Relaxed structures: Sn3Ge2SiN8

The amount of V in Sn3Ge2SiN8 was varied, by putting it in place of one Sn atom (site 1 of 3) in cells of 42 and 28 atoms. In each cell the atoms and the lattice relaxed.

Sn3Ge2SiN8 (Pm), relaxed in r2SCAN (VASP):
{"group": "Pm", "cell": {"a": 8.366, "b": 3.216, "c": 8.435, "beta": 119.57}, "sites": [["Ge", "1a", 0.4062, 0, 0.2414], ["Ge", "1b", 0.1824, 0.5, 0.4082], ["N", "1a", 0.044, 0, 0.3377], ["N", "1a", 0.3244, 0, 0.9971], ["N", "1a", 0.6426, 0, 0.7031], ["N", "1a", 0.6547, 0, 0.3291], ["N", "1b", 0.3312, 0.5, 0.3015], ["N", "1b", 0.3438, 0.5, 0.6566], ["N", "1b", 0.6785, 0.5, 0.9921], ["N", "1b", 0.9786, 0.5, 0.6795], ["Si", "1b", 0.5806, 0.5, 0.7563], ["Sn", "1a", 0.7605, 0, 0.1578], ["Sn", "1a", 0.82, 0, 0.6012], ["Sn", "1b", 0.2524, 0.5, 0.8385]]}

V substituting for Sn (site 1 of 3) in Sn3Ge2SiN8 (Pm), 11.1% V, spin-polarized, relaxed in r2SCAN (VASP):
42
Lattice="-4.187 0 -7.2321 4.2216 0 -7.2519 0 -9.594 0" pbc="T T T"
N 1.314 -9.451 -12.103
N 1.314 -6.539 -12.103
N 1.382 -3.198 -12.058
V 0.347 -7.995 -11.512
Sn 0.422 -4.85 -11.465
Sn 0.422 -1.546 -11.465
N 0.083 -7.995 -9.63
N 0.011 -4.786 -9.488
N 2.822 -4.807 -9.542
N 0.011 -1.61 -9.488
N 2.822 -1.589 -9.542
N 2.923 -7.995 -9.428
N -2.549 -6.396 -9.385
N -2.598 -3.198 -9.354
N -2.549 0 -9.385
Ge -1.647 -7.995 -8.92
Ge -1.714 -4.793 -8.854
Ge -1.714 -1.602 -8.854
Si 1.443 -7.995 -8.548
Si 1.426 -4.797 -8.51
Si 1.426 -1.599 -8.51
N 1.443 -9.587 -7.685
N 1.443 -6.403 -7.685
N 1.474 -3.198 -7.676
N -1.48 -7.995 -7.062
N -1.581 -4.807 -6.997
N -1.581 -1.589 -6.997
Ge -1.49 -9.562 -6.036
Ge -1.49 -6.428 -6.036
Ge -1.485 -3.198 -6.024
Sn 1.793 -9.581 -5.667
Sn 1.793 -6.409 -5.667
Sn 1.81 -3.198 -5.66
N 2.874 -7.995 -5.086
N 2.812 -4.81 -5.117
N 2.812 -1.586 -5.117
N -0.064 -9.581 -4.879
N -0.064 -6.409 -4.879
N -0.047 -3.198 -4.892
Sn -0.313 -9.59 -2.862
Sn -0.313 -6.4 -2.862
Sn -0.354 -3.198 -2.89

V substituting for Sn (site 1 of 3) in Sn3Ge2SiN8 (Pm), 11.1% V, spin-polarized, relaxed in PBEsol (VASP):
42
Lattice="-4.1918 0 -7.2185 4.2183 0 -7.2335 0 -9.5897 0" pbc="T T T"
N 1.324 -9.427 -12.071
N 1.324 -6.556 -12.071
N 1.432 -3.197 -11.985
V 0.365 -7.991 -11.491
Sn 0.443 -4.851 -11.432
Sn 0.443 -1.543 -11.432
N 0.073 -7.991 -9.627
N -0.011 -4.787 -9.468
N 2.796 -4.809 -9.508
N -0.011 -1.606 -9.468
N 2.796 -1.584 -9.508
N 2.915 -7.991 -9.368
N -2.561 -6.392 -9.393
N -2.621 -3.197 -9.364
N -2.561 -0.001 -9.393
Ge -1.663 -7.991 -8.927
Ge -1.741 -4.788 -8.851
Ge -1.741 -1.605 -8.851
Si 1.415 -7.991 -8.508
Si 1.397 -4.795 -8.469
Si 1.397 -1.598 -8.469
N 1.405 -9.58 -7.644
N 1.405 -6.403 -7.644
N 1.438 -3.197 -7.64
N -1.479 -7.991 -7.066
N -1.6 -4.803 -6.991
N -1.6 -1.59 -6.991
Ge -1.476 -9.557 -6.041
Ge -1.476 -6.426 -6.041
Ge -1.469 -3.197 -6.023
Sn 1.802 -9.578 -5.629
Sn 1.802 -6.405 -5.629
Sn 1.833 -3.197 -5.632
N 2.87 -4.81 -5.165
N 2.87 -1.583 -5.165
N 2.895 -7.991 -5.047
N -0.066 -9.579 -4.862
N -0.066 -6.403 -4.862
N -0.031 -3.197 -4.886
Sn -0.389 -3.197 -2.894
Sn -0.333 -9.584 -2.846
Sn -0.333 -6.398 -2.846

V substituting for Sn (site 1 of 3) in Sn3Ge2SiN8 (Pm), 16.7% V, spin-polarized, relaxed in r2SCAN (VASP):
28
Lattice="0 -6.385 0 8.3871 0 -0.0125 4.1826 3.1925 7.223" pbc="T T T"
N 2.653 -4.789 0.208
N 2.602 -1.596 0.23
Ge 2.682 -3.213 1.209
Ge 2.682 0.021 1.209
Sn 5.977 -3.202 1.568
Sn 5.977 0.01 1.568
N 7.064 -4.789 2.137
N 6.982 -1.596 2.108
N 9.661 -3.311 2.392
N 4.119 -3.203 2.351
N 4.119 0.01 2.351
N 9.661 0.119 2.392
V 8.713 -4.789 2.978
Sn 8.779 -1.596 2.987
Sn 3.862 -3.194 4.362
Sn 3.862 0.002 4.362
N 11.166 -1.596 4.906
N 8.421 1.596 4.864
N 8.374 -1.596 4.955
N 11.261 1.596 5.029
N 5.806 -3.193 5.083
N 5.806 0 5.083
Ge 6.662 -1.596 5.589
Ge 6.692 1.596 5.577
Si 9.772 -1.596 5.942
Si 9.795 1.596 5.925
N 9.8 -3.189 6.778
N 9.8 -0.003 6.778

V substituting for Sn (site 1 of 3) in Sn3Ge2SiN8 (Pm), 16.7% V, spin-polarized, relaxed in PBEsol (VASP):
28
Lattice="0 -6.3824 0 8.3909 0 -0.0122 4.1847 3.1912 7.2061" pbc="T T T"
N 2.655 -4.787 0.192
N 2.597 -1.596 0.215
Ge 2.701 -3.212 1.188
Ge 2.701 0.021 1.188
Sn 5.993 -3.201 1.591
Sn 5.993 0.01 1.591
N 7.036 -1.596 2.058
N 7.091 -4.787 2.166
N 4.123 -3.2 2.349
N 4.123 0.009 2.349
N 9.683 -3.33 2.39
N 9.683 0.139 2.39
V 8.743 -4.787 2.973
Sn 8.814 -1.596 2.983
Sn 3.844 -3.193 4.357
Sn 3.844 0.002 4.357
N 8.422 1.596 4.842
N 8.365 -1.596 4.939
N 11.14 -1.596 4.887
N 5.801 -3.191 5.045
N 5.801 0 5.045
N 11.263 1.596 5.048
Ge 6.683 1.596 5.54
Ge 6.649 -1.596 5.555
Si 9.752 -1.596 5.949
Si 9.783 1.596 5.933
N 9.78 -3.186 6.785
N 9.78 -0.005 6.785
